Relaxed structures: TiMo3S2Se6

In TiMo3S2Se6, one S atom in 4 (next to 3 Mo) was replaced by N or As. All runs used one cell of 24 atoms, in which the atoms and the lattice relaxed.

TiMo3S2Se6 (Cm), relaxed in HSE06+D3(BJ):
{"group": "Cm", "cell": {"a": 25.089, "b": 3.232, "c": 5.633, "beta": 102.54}, "sites": [["Mo", "2a", 0.1275, 0, 0.47], ["Mo", "2a", 0.3724, 0, 0.0456], ["Mo", "2a", 0.3725, 0.5, 0.5386], ["S", "2a", 0.1897, 0, 0.854], ["S", "2a", 0.3116, 0.5, 0.1502], ["Se", "2a", 0.0575, 0, 0.7256], ["Se", "2a", 0.0618, 0.5, 0.2288], ["Se", "2a", 0.1932, 0.5, 0.3563], ["Se", "2a", 0.3053, 0, 0.6446], ["Se", "2a", 0.4394, 0, 0.7747], ["Se", "2a", 0.4409, 0.5, 0.2747], ["Ti", "2a", 0.1281, 0.5, 0.9369]]}

N substituting for S (next to 3 Mo) in TiMo3S2Se6 (Cm), 1 in 4, relaxed in r2SCAN+D3(BJ):
24
Lattice="-0.0005 -6.5667 -0.0003 1.243 -3.2835 -5.5802 11.893 1.6428 5.3192" pbc="T T T"
Ti 4.196 -8.207 -3.842
Ti 4.192 -4.926 -3.844
Se 2.317 -6.569 -3.407
Se 2.323 -3.281 -3.409
S 5.479 -6.567 -2.714
S 5.477 -3.283 -2.713
Mo 3.602 -6.574 -1.224
Mo 3.597 -3.276 -1.224
Se 1.805 -4.927 -0.593
Se 1.797 -1.639 -0.588
Se 8.091 -6.577 -0.4
Se 8.092 -3.271 -0.4
Se 4.973 -4.925 0.098
Se 4.974 -1.642 0.114
Se 11.281 -6.572 0.3
Se 11.282 -3.276 0.3
Mo 9.472 -4.924 0.907
Mo 9.473 -1.641 1.021
S 7.632 -4.924 2.446
N 8.201 -1.64 2.559
Se 10.696 -4.924 3.119
Se 10.897 -1.641 3.155
Mo 8.888 -3.18 3.603
Mo 8.889 -0.101 3.603

N substituting for S (next to 3 Mo) in TiMo3S2Se6 (Cm), 1 in 4, relaxed in rVV10:
24
Lattice="-0.0007 -6.6688 -0.0002 1.2781 -3.3344 -5.661 11.989 1.6685 5.3427" pbc="T T T"
Ti 4.261 -8.334 -3.908
Ti 4.258 -5.003 -3.911
Se 2.339 -6.67 -3.468
Se 2.347 -3.332 -3.47
S 5.543 -6.669 -2.759
S 5.541 -3.334 -2.759
Mo 3.64 -6.678 -1.243
Mo 3.633 -3.325 -1.243
Se 1.81 -5.004 -0.606
Se 1.8 -1.664 -0.601
Se 8.155 -6.679 -0.461
Se 8.156 -3.322 -0.461
Se 5.037 -5.001 0.1
Se 5.041 -1.668 0.118
Se 11.405 -6.674 0.261
Se 11.405 -3.328 0.261
Mo 9.559 -5.001 0.873
Mo 9.561 -1.666 0.986
S 7.69 -5.001 2.43
N 8.279 -1.666 2.547
Se 10.806 -5.001 3.123
Se 11.013 -1.667 3.16
Mo 8.958 -3.231 3.605
Mo 8.959 -0.102 3.605

N substituting for S (next to 3 Mo) in TiMo3S2Se6 (Cm), 1 in 4, relaxed in HSE06+D3(BJ):
24
Lattice="-0.0007 -6.4411 -0.0002 1.2142 -3.2206 -5.4731 11.4416 1.6117 5.1777" pbc="T T T"
Ti 4.049 -8.05 -3.776
Ti 4.043 -4.833 -3.776
Se 2.177 -6.443 -3.368
Se 2.186 -3.218 -3.372
S 5.349 -6.441 -2.675
S 5.347 -3.221 -2.674
Mo 3.472 -6.446 -1.224
Mo 3.465 -3.215 -1.224
Se 1.684 -4.834 -0.602
Se 1.677 -1.607 -0.599
Se 7.743 -6.45 -0.416
Se 7.744 -3.208 -0.415
Se 4.837 -4.83 0.085
Se 4.837 -1.611 0.103
Se 10.933 -6.446 0.276
Se 10.934 -3.214 0.276
Mo 9.129 -4.83 0.867
Mo 9.13 -1.609 0.97
S 7.292 -4.829 2.37
N 7.846 -1.608 2.483
Se 10.355 -4.829 3.045
Se 10.536 -1.609 3.073
Mo 8.548 -3.123 3.513
Mo 8.549 -0.094 3.514

As substituting for S (next to 3 Mo) in TiMo3S2Se6 (Cm), 1 in 4, relaxed in r2SCAN+D3(BJ):
24
Lattice="-0.0003 -6.6473 -0.0001 1.2831 -3.3237 -5.6326 11.6981 1.6625 5.2437" pbc="T T T"
Ti 4.204 -8.309 -3.88
Ti 4.195 -4.985 -3.876
Se 2.34 -6.648 -3.429
Se 2.337 -3.323 -3.429
S 5.473 -6.646 -2.742
S 5.473 -3.325 -2.742
Mo 3.604 -6.648 -1.236
Mo 3.606 -3.323 -1.236
Se 1.807 -4.985 -0.596
Se 1.809 -1.662 -0.597
Se 8.03 -6.647 -0.502
Se 8.03 -3.323 -0.502
Se 4.945 -4.985 0.096
Se 4.945 -1.662 0.109
Se 11.227 -6.632 0.209
Se 11.227 -3.338 0.209
Mo 9.402 -4.985 0.814
Mo 9.422 -1.661 0.783
S 7.548 -4.985 2.341
As 7.422 -1.661 2.302
Se 10.632 -4.985 3.03
Se 10.571 -1.661 3.029
Mo 8.762 -3.352 3.589
Mo 8.762 0.03 3.589

As substituting for S (next to 3 Mo) in TiMo3S2Se6 (Cm), 1 in 4, relaxed in rVV10:
24
Lattice="-0.0007 -6.7548 -0.0002 1.3197 -3.3774 -5.7166 11.8229 1.6902 5.274" pbc="T T T"
Ti 4.267 -8.444 -3.94
Ti 4.257 -5.066 -3.935
Se 2.36 -6.755 -3.488
Se 2.357 -3.377 -3.488
S 5.536 -6.754 -2.787
S 5.536 -3.379 -2.787
Mo 3.639 -6.753 -1.255
Mo 3.641 -3.379 -1.255
Se 8.13 -6.753 -0.563
Se 1.809 -5.065 -0.603
Se 8.13 -3.376 -0.563
Se 1.814 -1.69 -0.606
Se 5.008 -5.066 0.102
Se 5.004 -1.689 0.113
Se 11.386 -6.74 0.171
Se 11.386 -3.39 0.171
Mo 9.547 -1.687 0.748
Mo 9.528 -5.064 0.781
S 7.642 -5.064 2.325
As 7.499 -1.687 2.284
Se 10.779 -5.065 3.036
Se 10.711 -1.687 3.034
Mo 8.869 -3.408 3.596
Mo 8.869 0.034 3.596

As substituting for S (next to 3 Mo) in TiMo3S2Se6 (Cm), 1 in 4, relaxed in HSE06+D3(BJ):
24
Lattice="0 -6.5143 0 1.2627 -3.2572 -5.5116 11.2556 1.6288 5.073" pbc="T T T"
Ti 4.066 -8.143 -3.798
Ti 4.054 -4.885 -3.792
Se 2.209 -6.516 -3.373
Se 2.206 -3.256 -3.375
S 5.349 -6.513 -2.686
S 5.349 -3.259 -2.686
Mo 3.482 -6.515 -1.222
Mo 3.484 -3.256 -1.222
Se 1.691 -4.884 -0.599
Se 1.695 -1.63 -0.599
Se 7.693 -6.516 -0.544
Se 7.693 -3.256 -0.544
Se 4.815 -4.886 0.094
Se 4.815 -1.629 0.117
Se 10.887 -6.499 0.16
Se 10.887 -3.272 0.16
Mo 9.068 -4.886 0.748
Mo 9.09 -1.628 0.716
S 7.212 -4.885 2.229
As 7.087 -1.629 2.179
Se 10.295 -4.886 2.928
Se 10.235 -1.628 2.926
Mo 8.429 -3.287 3.459
Mo 8.428 0.03 3.459
